Relaxed structures: Ir5Sn7

Biaxial strain was applied to Ir5Sn7 in the (001) plane. Positive strain is tensile. The atoms and the rest of the lattice relaxed, so that the only stress is the imposed one.

Ir5Sn7 (I4mm), -1.5% biaxial strain in the (001) plane, relaxed in PBE (VASP):
{"group": "I4mm", "cell": {"a": 8.535, "c": 6.634}, "sites": [["Ir", "2a", 0, 0, 0.5008], ["Ir", "8d", 0, 0.2431, 0.1791], ["Sn", "2a", 0, 0, 0.898], ["Sn", "4b", 0, 0.5, 0.4159], ["Sn", "8c", 0.2157, 0.2157, 0.5097]]}

Ir5Sn7 (I4mm), -3% biaxial strain in the (001) plane, relaxed in PBE (VASP):
{"group": "I4mm", "cell": {"a": 8.405, "c": 6.713}, "sites": [["Ir", "2a", 0, 0, 0.5006], ["Ir", "8d", 0, 0.2431, 0.1805], ["Sn", "2a", 0, 0, 0.8953], ["Sn", "4b", 0, 0.5, 0.4161], ["Sn", "8c", 0.2167, 0.2167, 0.509]]}

Ir5Sn7 (I4mm), -4.5% biaxial strain in the (001) plane, relaxed in PBE (VASP):
{"group": "I4mm", "cell": {"a": 8.275, "c": 6.798}, "sites": [["Ir", "2a", 0, 0, 0.5], ["Ir", "8d", 0, 0.2435, 0.8178], ["Sn", "2a", 0, 0, 0.1073], ["Sn", "4b", 0, 0.5, 0.0833], ["Sn", "8c", 0.2178, 0.2178, 0.4922]]}

Ir5Sn7 (I4mm), -4.5% biaxial strain in the (001) plane, relaxed in r2SCAN (VASP):
{"group": "I4mm", "cell": {"a": 8.185, "c": 6.736}, "sites": [["Ir", "2a", 0, 0, 0.4974], ["Ir", "8d", 0, 0.245, 0.8183], ["Sn", "2a", 0, 0, 0.1057], ["Sn", "4b", 0, 0.5, 0.083], ["Sn", "8c", 0.2177, 0.2177, 0.4929]]}

Ir5Sn7 (I4mm), -4.5% biaxial strain in the (001) plane, other dimensions held, relaxed in PBE (VASP):
{"group": "I4mm", "cell": {"a": 8.275, "c": 6.556}, "sites": [["Ir", "2a", 0, 0, 0.4989], ["Ir", "8d", 0, 0.2434, 0.1802], ["Sn", "2a", 0, 0, 0.8933], ["Sn", "4b", 0, 0.5, 0.4175], ["Sn", "8c", 0.2167, 0.2167, 0.5095]]}
